Relaxed structures: Fe7Ni

Biaxial strain was applied to Fe7Ni in the (111) plane. Positive strain is tensile. The atoms and the rest of the lattice relaxed, so that the only stress is the imposed one.

Fe7Ni (Im-3m), spin-polarized, relaxed in PBE (GPAW):
{"group": "Im-3m", "cell": {"a": 5.719}, "sites": [["Fe", "6b", 0, 0, 0.5], ["Fe", "8c", 0.25, 0.25, 0.25], ["Ni", "2a", 0, 0, 0]]}

Fe7Ni (Im-3m), -1.6% biaxial strain in the (111) plane, spin-polarized, relaxed in PBE (GPAW):
{"group": "R-3m", "cell": {"a": 7.958, "c": 5.002}, "sites": [["Fe", "3b", 0, 0, 0.5], ["Fe", "9d", 0, 0.5, 0.5], ["Fe", "9e", 0, 0.5, 0], ["Ni", "3a", 0, 0, 0]]}

Fe7Ni (Im-3m), -0.8% biaxial strain in the (111) plane, spin-polarized, relaxed in PBE (GPAW):
{"group": "R-3m", "cell": {"a": 8.023, "c": 4.975}, "sites": [["Fe", "3b", 0, 0, 0.5], ["Fe", "9d", 0, 0.5, 0.5], ["Fe", "9e", 0, 0.5, 0], ["Ni", "3a", 0, 0, 0]]}

Fe7Ni (Im-3m), +0.8% biaxial strain in the (111) plane, spin-polarized, relaxed in PBE (GPAW):
{"group": "R-3m", "cell": {"a": 8.152, "c": 4.933}, "sites": [["Fe", "3b", 0, 0, 0.5], ["Fe", "9d", 0, 0.5, 0.5], ["Fe", "9e", 0, 0.5, 0], ["Ni", "3a", 0, 0, 0]]}

Fe7Ni (Im-3m), +1.6% biaxial strain in the (111) plane, spin-polarized, relaxed in PBE (GPAW):
{"group": "R-3m", "cell": {"a": 8.217, "c": 4.915}, "sites": [["Fe", "3b", 0, 0, 0.5], ["Fe", "9d", 0, 0.5, 0.5], ["Fe", "9e", 0, 0.5, 0], ["Ni", "3a", 0, 0, 0]]}

Fe7Ni (Im-3m), +1.6% biaxial strain in the (111) plane, other dimensions held, spin-polarized, relaxed in PBE (GPAW):
{"group": "R-3m", "cell": {"a": 8.217, "c": 4.953}, "sites": [["Fe", "3b", 0, 0, 0.5], ["Fe", "9d", 0, 0.5, 0.5], ["Fe", "9e", 0, 0.5, 0], ["Ni", "3a", 0, 0, 0]]}
